Relaxed structures: Nb2SSeTe2

One point defect at a time was put into Nb2SSeTe2: Se vacancy; Se-on-Te antisite (site 1 of 2). The perfect cell has 24 atoms. Its lattice was held, and the atoms relaxed.

Nb2SSeTe2 (P3m1), relaxed in rev-vdW-DF2 (Quantum ESPRESSO):
{"group": "P3m1", "cell": {"a": 3.549, "c": 13.117}, "sites": [["Nb", "1a", 0, 0, 0.724], ["Nb", "1c", "2/3", "1/3", 0.2816], ["S", "1a", 0, 0, 0.3867], ["Se", "1c", "2/3", "1/3", 0.6035], ["Te", "1a", 0, 0, 0.1321], ["Te", "1c", "2/3", "1/3", 0.872]]}

A neutral Se vacancy in Nb2SSeTe2 (P3m1), 24-atom cell, relaxed in r2SCAN+D3(BJ) (VASP):
{"group": "P3m1", "cell": {"a": 7.097, "c": 13.119}, "sites": [["Nb", "1a", 0, 0, 0.2773], ["Nb", "1c", "2/3", "1/3", 0.7325], ["Nb", "3d", 0.0153, 0.5076, 0.2802], ["Nb", "3d", 0.1918, 0.3837, 0.729], ["S", "1c", "2/3", "1/3", 0.3811], ["S", "3d", 0.1627, 0.3254, 0.3863], ["Se", "3d", 0.5046, 0.0092, 0.6034], ["Te", "1a", 0, 0, 0.8356], ["Te", "1c", "2/3", "1/3", 0.1391], ["Te", "3d", 0.1669, 0.3338, 0.1309], ["Te", "3d", 0.5, 0, 0.8808]]}

A neutral Se vacancy in Nb2SSeTe2 (P3m1), 24-atom cell, relaxed in rev-vdW-DF2 (Quantum ESPRESSO):
{"group": "P3m1", "cell": {"a": 7.099, "c": 13.117}, "sites": [["Nb", "1a", 0, 0, 0.7331], ["Nb", "1b", "1/3", "2/3", 0.2773], ["Nb", "3d", 0.3476, 0.1738, 0.2796], ["Nb", "3d", 0.5247, 0.0494, 0.7293], ["S", "1a", 0, 0, 0.3809], ["S", "3d", 0.007, 0.5035, 0.3867], ["Se", "3d", 0.3243, 0.1621, 0.6027], ["Te", "1a", 0, 0, 0.1366], ["Te", "1b", "1/3", "2/3", 0.8388], ["Te", "3d", 0.3335, 0.1668, 0.883], ["Te", "3d", 0.5, 0.0001, 0.1288]]}

A neutral Se-on-Te antisite (site 1 of 2) in Nb2SSeTe2 (P3m1), 24-atom cell, relaxed in r2SCAN+D3(BJ) (VASP):
{"group": "P3m1", "cell": {"a": 7.097, "c": 13.119}, "sites": [["Nb", "1a", 0, 0, 0.2747], ["Nb", "1c", "2/3", "1/3", 0.725], ["Nb", "3d", 0.0154, 0.5077, 0.2804], ["Nb", "3d", 0.1575, 0.315, 0.7296], ["S", "1c", "2/3", "1/3", 0.3803], ["S", "3d", 0.162, 0.3241, 0.3848], ["Se", "1a", 0, 0, 0.6006], ["Se", "1a", 0, 0, 0.861], ["Se", "3d", 0.0058, 0.5029, 0.6111], ["Te", "1c", "2/3", "1/3", 0.138], ["Te", "3d", 0.1678, 0.3355, 0.1292], ["Te", "3d", 0.5004, 0.0008, 0.8717]]}

A neutral Se-on-Te antisite (site 1 of 2) in Nb2SSeTe2 (P3m1), 24-atom cell, relaxed in rev-vdW-DF2 (Quantum ESPRESSO):
{"group": "P3m1", "cell": {"a": 7.099, "c": 13.117}, "sites": [["Nb", "1a", 0, 0, 0.2755], ["Nb", "1c", "2/3", "1/3", 0.7251], ["Nb", "3d", 0.0136, 0.5068, 0.2806], ["Nb", "3d", 0.1588, 0.3176, 0.7293], ["S", "1c", "2/3", "1/3", 0.3811], ["S", "3d", 0.1626, 0.3252, 0.3861], ["Se", "1a", 0, 0, 0.6001], ["Se", "1a", 0, 0, 0.8614], ["Se", "3d", 0.0051, 0.5026, 0.6093], ["Te", "1c", "2/3", "1/3", 0.1359], ["Te", "3d", 0.1676, 0.3351, 0.128], ["Te", "3d", 0.5004, 0.0008, 0.8737]]}
